Relaxed structures: LiPt4Au2Cd

In LiPt4Au2Cd, every Pt atom was replaced by Co, Ni, Rh or Pd. Each began in the structure of LiPt4Au2Cd, and the atoms and the lattice relaxed within its symmetry.

LiNi4Au2Cd (Pmmm), held on the lattice of LiPt4Au2Cd, relaxed in LDA (VASP):
{"group": "Pmmm", "cell": {"a": 2.774, "b": 5.51, "c": 8.028}, "sites": [["Au", "1a", 0, 0, 0], ["Au", "1e", 0, 0.5, 0], ["Cd", "1c", 0, 0, 0.5], ["Li", "1g", 0, 0.5, 0.5], ["Ni", "4v", 0.5, 0.2386, 0.236]]}
